Computed properties of AgIn2PSe2 (I-4m2)

The starting structure is a calculated one, made by putting other elements into a structure from the Materials Project or the Crystallography Open Database and relaxing it with the learned potential PET-OMat.

Method
The geometry is from HSE06 (our DFT code, 420 eV cutoff) under symmetry constraints. Values from r2SCAN (our DFT code) and the machine-learned potential PET-MAD-S 1.6 follow a separate relaxation.

Computing times, on virtual CPUs of a shared AMD EPYC server
Method | k-points | One run
HSE06 (our DFT code) | 6×6×6 | 99 s on 4 CPUs
r2SCAN (our DFT code) | 6×6×6 | 35 s on 1 CPU
mBJ (VASP) | 6×6×6 | not given
CAM-B3LYP (VASP) | 3×3×3 | not given
PET-MAD-S 1.6 | n/a | under 1 s on 1 CPU
One run is the wall time to compute the 6-atom cell from scratch, at fixed geometry with those k-points, plus any analysis of its bands, orbitals and charges, which differs between methods.

The formation energy's elemental references include orthorhombic P.

Structure
The crystal is tetragonal (I-4m2). Its primitive cell in extended XYZ format, in Å:
6
Lattice="0 -4.2044 0 -4.2044 0 0 2.1022 -2.1022 -9.2961" pbc="T T T"
P 0 -2.102 -4.648
Se -2.102 -4.204 -7.657
Se -2.102 -4.204 -1.639
Ag 0 0 0
In -2.102 -2.102 -3.193
In 0 -4.204 -6.104

In has 2 P at 2.56 and 2 Se at 2.61 Å; Ag has 4 Se at 2.67 Å.

Properties
Property | HSE06 | r2SCAN | PET-MAD-S 1.6
Band gap (eV) | 0.85 | 0.34 | n/a
Formation energy (eV/atom) | −0.471 | −0.474 | −0.470
Volume per atom (Å³) | 27.39 | 27.29 | 27.17
Bulk modulus (GPa) | n/a | n/a | 53
Harmonic-mean electron mass (m_e) | n/a | 0.054 | n/a
Harmonic-mean hole mass (m_e) | n/a | 0.14 | n/a

CAM-B3LYP typically makes a semiconductor's gap 2.5 eV too wide. The hybrid CAM-B3LYP in the program VASP disagrees on the band gap, giving 3.49 eV. Local-orbital LDA in the program SIESTA disagrees on the formation energy, giving −0.259 eV/atom.

Stability
At 0 K, HSE06 finds no imaginary vibration at the zone centre.